Relaxed structures: Zr3AlC

One point defect at a time was put into Zr3AlC: C vacancy; Al-on-Zr antisite (14-fold site); C interstitial. The perfect cell has 30 atoms. Its lattice was held, and the atoms relaxed.

A neutral C vacancy in Zr3AlC (Cmcm), 30-atom cell, relaxed in r2SCAN:
{"group": "C2/m", "cell": {"a": 11.669, "b": 10.227, "c": 9.15, "beta": 90.0}, "sites": [["Al", "4i", 0.2493, 0, 0.7526], ["Al", "8j", 0.2499, 0.1656, 0.2499], ["C", "2c", 0, 0, 0.5], ["C", "4g", 0, 0.3364, 0], ["C", "4h", 0, 0.334, 0.5], ["Zr", "4i", 0.0454, 0, 0.2568], ["Zr", "4i", 0.128, 0.5, 0.5402], ["Zr", "4i", 0.1292, 0.5, 0.96], ["Zr", "8j", 0.0443, 0.3305, 0.2503], ["Zr", "8j", 0.1287, 0.1667, 0.5413], ["Zr", "8j", 0.1292, 0.1727, 0.9603]]}

A neutral C vacancy in Zr3AlC (Cmcm), 30-atom cell, relaxed in PBEsol:
{"group": "C2/m", "cell": {"a": 11.569, "b": 10.103, "c": 9.082, "beta": 90.0}, "sites": [["Al", "4i", 0.2498, 0, 0.7523], ["Al", "8j", 0.2492, 0.1654, 0.25], ["C", "2c", 0, 0, 0.5], ["C", "4g", 0, 0.3362, 0], ["C", "4h", 0, 0.3336, 0.5], ["Zr", "4i", 0.0435, 0, 0.2559], ["Zr", "4i", 0.1281, 0.5, 0.5403], ["Zr", "4i", 0.1293, 0.5, 0.9602], ["Zr", "8j", 0.0432, 0.3312, 0.2503], ["Zr", "8j", 0.1288, 0.1668, 0.5409], ["Zr", "8j", 0.1293, 0.1726, 0.961]]}

A neutral Al-on-Zr antisite (14-fold site) in Zr3AlC (Cmcm), 30-atom cell, relaxed in r2SCAN:
{"group": "Amm2", "cell": {"a": 9.15, "b": 10.227, "c": 11.669}, "sites": [["Al", "2a", 0, 0, 0.0815], ["Al", "2b", 0.5, 0, 0.3099], ["Al", "2b", 0.5, 0, 0.589], ["Al", "4d", 0, 0.1742, 0.582], ["Al", "4e", 0.5, 0.1505, 0.0863], ["C", "4c", 0.2532, 0, 0.336], ["C", "8f", 0.2509, 0.17, 0.8311], ["Zr", "2a", 0, 0, 0.3814], ["Zr", "4c", 0.2074, 0, 0.7015], ["Zr", "4c", 0.2884, 0, 0.9545], ["Zr", "4d", 0, 0.1663, 0.8734], ["Zr", "4e", 0.5, 0.1675, 0.7862], ["Zr", "8f", 0.2131, 0.1622, 0.2064], ["Zr", "8f", 0.2968, 0.1675, 0.4621]]}

A neutral Al-on-Zr antisite (14-fold site) in Zr3AlC (Cmcm), 30-atom cell, relaxed in PBEsol:
{"group": "Amm2", "cell": {"a": 9.082, "b": 10.103, "c": 11.569}, "sites": [["Al", "2a", 0, 0, 0.0818], ["Al", "2b", 0.5, 0, 0.3094], ["Al", "2b", 0.5, 0, 0.5899], ["Al", "4d", 0, 0.1732, 0.5817], ["Al", "4e", 0.5, 0.1524, 0.0861], ["C", "4c", 0.2529, 0, 0.3357], ["C", "8f", 0.2505, 0.1696, 0.8311], ["Zr", "2a", 0, 0, 0.3791], ["Zr", "4c", 0.2077, 0, 0.702], ["Zr", "4c", 0.288, 0, 0.9553], ["Zr", "4d", 0, 0.1669, 0.873], ["Zr", "4e", 0.5, 0.1678, 0.7882], ["Zr", "8f", 0.2134, 0.1627, 0.2059], ["Zr", "8f", 0.2961, 0.1673, 0.462]]}

A neutral C interstitial in Zr3AlC (Cmcm), 30-atom cell, relaxed in r2SCAN:
31
Lattice="5.1133 -5.8347 0 -5.1133 -5.8347 0 0 0 -9.1503" pbc="T T T"
C 0.003 -11.663 -9.14
C -1.708 -5.828 -9.14
Zr -0.041 -7.353 -8.758
Zr 3.45 -7.353 -8.758
Zr -3.409 -7.298 -8.756
Zr 0.026 -11.139 -6.854
Al 1.704 -8.739 -6.858
Zr 1.704 -5.407 -6.866
Zr -1.73 -5.304 -6.854
Al -1.736 -8.806 -6.844
Al 0.032 -2.972 -6.844
C 1.704 -3.454 -5.733
Zr -3.409 -7.255 -4.946
Zr -0.024 -7.335 -4.938
Zr 3.433 -7.335 -4.938
C -0.033 -11.629 -4.56
C -1.672 -5.795 -4.56
C 1.704 -5.982 -4.525
Zr -3.409 -4.321 -4.165
Zr 0.069 -4.33 -4.239
Zr 3.34 -4.33 -4.239
Al -0.062 -8.756 -2.284
Zr 1.704 -6.399 -2.268
Zr -1.712 -6.317 -2.284
Al -1.643 -2.921 -2.284
Zr 0.007 -0.483 -2.284
Al 1.704 -2.871 -2.238
Zr 0.014 -4.381 -0.386
Zr 3.395 -4.381 -0.386
Zr -3.409 -4.316 -0.377
C 1.704 -5.883 -0.007

A neutral C interstitial in Zr3AlC (Cmcm), 30-atom cell, relaxed in PBEsol:
31
Lattice="5.0517 -5.7847 0 -5.0517 -5.7847 0 0 0 -9.0822" pbc="T T T"
C 0.003 -11.562 -9.071
C -1.687 -5.777 -9.071
Zr -0.039 -7.294 -8.695
Zr 3.407 -7.294 -8.695
Zr -3.368 -7.239 -8.693
Zr 0.025 -11.056 -6.804
Al -1.715 -8.732 -6.798
Al 1.684 -8.671 -6.804
Zr 1.684 -5.374 -6.818
Zr -1.709 -5.271 -6.804
Al 0.031 -2.948 -6.798
C 1.684 -3.438 -5.672
Zr -0.029 -7.273 -4.899
Zr 3.397 -7.273 -4.899
Zr -3.368 -7.189 -4.906
C -0.029 -11.525 -4.525
C 1.684 -5.923 -4.498
C -1.655 -5.74 -4.525
Zr 0.066 -4.292 -4.207
Zr 3.301 -4.292 -4.207
Zr -3.368 -4.276 -4.135
Al -0.061 -8.674 -2.266
Zr -1.69 -6.253 -2.265
Zr 1.684 -6.332 -2.255
Al -1.623 -2.889 -2.266
Zr 0.006 -0.468 -2.265
Al 1.684 -2.845 -2.228
Zr -3.368 -4.278 -0.375
Zr 0.015 -4.343 -0.383
Zr 3.353 -4.343 -0.383
C 1.684 -5.839 -0.008
